Relaxed structures: ZnGa2S4

Hydrostatic pressure was applied to ZnGa2S4. The atoms and the lattice relaxed at each pressure.

ZnGa2S4 (P-3m1), at 2 GPa, relaxed in HSE06+D3 (VASP):
{"group": "P-3m1", "cell": {"a": 3.658, "c": 23.571}, "sites": [["Ga", "2c", 0, 0, 0.2382], ["Ga", "2d", "1/3", "2/3", 0.6053], ["S", "2d", "1/3", "2/3", 0.1925], ["S", "2d", "1/3", "2/3", 0.4366], ["S", "2d", "1/3", "2/3", 0.6977], ["S", "2d", "1/3", "2/3", 0.9302], ["Zn", "2d", "1/3", "2/3", 0.0396]]}

ZnGa2S4 (P-3m1), at 2 GPa, relaxed in rev-vdW-DF2 (VASP):
{"group": "P-3m1", "cell": {"a": 3.672, "c": 23.561}, "sites": [["Ga", "2c", 0, 0, 0.2377], ["Ga", "2d", "1/3", "2/3", 0.6046], ["S", "2d", "1/3", "2/3", 0.1904], ["S", "2d", "1/3", "2/3", 0.4386], ["S", "2d", "1/3", "2/3", 0.698], ["S", "2d", "1/3", "2/3", 0.9289], ["Zn", "2d", "1/3", "2/3", 0.0394]]}

ZnGa2S4 (P-3m1), at 2 GPa, relaxed in r2SCAN+D3(BJ) (VASP):
{"group": "P-3m1", "cell": {"a": 3.647, "c": 23.497}, "sites": [["Ga", "2c", 0, 0, 0.2381], ["Ga", "2d", "1/3", "2/3", 0.6047], ["S", "2d", "1/3", "2/3", 0.1916], ["S", "2d", "1/3", "2/3", 0.4376], ["S", "2d", "1/3", "2/3", 0.6975], ["S", "2d", "1/3", "2/3", 0.93], ["Zn", "2d", "1/3", "2/3", 0.0396]]}

ZnGa2S4 (P-3m1), at 4 GPa, relaxed in HSE06+D3 (VASP):
{"group": "P-3m1", "cell": {"a": 3.63, "c": 23.076}, "sites": [["Ga", "2c", 0, 0, 0.2369], ["Ga", "2d", "1/3", "2/3", 0.6041], ["S", "2d", "1/3", "2/3", 0.1902], ["S", "2d", "1/3", "2/3", 0.4388], ["S", "2d", "1/3", "2/3", 0.6981], ["S", "2d", "1/3", "2/3", 0.9287], ["Zn", "2d", "1/3", "2/3", 0.0395]]}

ZnGa2S4 (P-3m1), at 4 GPa, relaxed in rev-vdW-DF2 (VASP):
{"group": "P-3m1", "cell": {"a": 3.64, "c": 23.112}, "sites": [["Ga", "2c", 0, 0, 0.2365], ["Ga", "2d", "1/3", "2/3", 0.6036], ["S", "2d", "1/3", "2/3", 0.1882], ["S", "2d", "1/3", "2/3", 0.4405], ["S", "2d", "1/3", "2/3", 0.6984], ["S", "2d", "1/3", "2/3", 0.9274], ["Zn", "2d", "1/3", "2/3", 0.0391]]}

ZnGa2S4 (P-3m1), at 4 GPa, relaxed in r2SCAN+D3(BJ) (VASP):
{"group": "P-3m1", "cell": {"a": 3.619, "c": 23.087}, "sites": [["Ga", "2c", 0, 0, 0.2371], ["Ga", "2d", "1/3", "2/3", 0.6038], ["S", "2d", "1/3", "2/3", 0.1896], ["S", "2d", "1/3", "2/3", 0.4393], ["S", "2d", "1/3", "2/3", 0.6978], ["S", "2d", "1/3", "2/3", 0.9287], ["Zn", "2d", "1/3", "2/3", 0.0391]]}

ZnGa2S4 (P-3m1), at 8 GPa, relaxed in HSE06+D3 (VASP):
{"group": "P-3m1", "cell": {"a": 3.582, "c": 22.473}, "sites": [["Ga", "2c", 0, 0, 0.2354], ["Ga", "2d", "1/3", "2/3", 0.6028], ["S", "2d", "1/3", "2/3", 0.1873], ["S", "2d", "1/3", "2/3", 0.4414], ["S", "2d", "1/3", "2/3", 0.6986], ["S", "2d", "1/3", "2/3", 0.9266], ["Zn", "2d", "1/3", "2/3", 0.0391]]}

ZnGa2S4 (P-3m1), at 8 GPa, relaxed in rev-vdW-DF2 (VASP):
{"group": "P-3m1", "cell": {"a": 3.585, "c": 22.574}, "sites": [["Ga", "2c", 0, 0, 0.2354], ["Ga", "2d", "1/3", "2/3", 0.6027], ["S", "2d", "1/3", "2/3", 0.1857], ["S", "2d", "1/3", "2/3", 0.4427], ["S", "2d", "1/3", "2/3", 0.6989], ["S", "2d", "1/3", "2/3", 0.9253], ["Zn", "2d", "1/3", "2/3", 0.0383]]}

ZnGa2S4 (P-3m1), at 8 GPa, relaxed in r2SCAN+D3(BJ) (VASP):
{"group": "P-3m1", "cell": {"a": 3.571, "c": 22.539}, "sites": [["Ga", "2c", 0, 0, 0.2357], ["Ga", "2d", "1/3", "2/3", 0.6029], ["S", "2d", "1/3", "2/3", 0.1869], ["S", "2d", "1/3", "2/3", 0.4415], ["S", "2d", "1/3", "2/3", 0.6984], ["S", "2d", "1/3", "2/3", 0.9268], ["Zn", "2d", "1/3", "2/3", 0.0387]]}
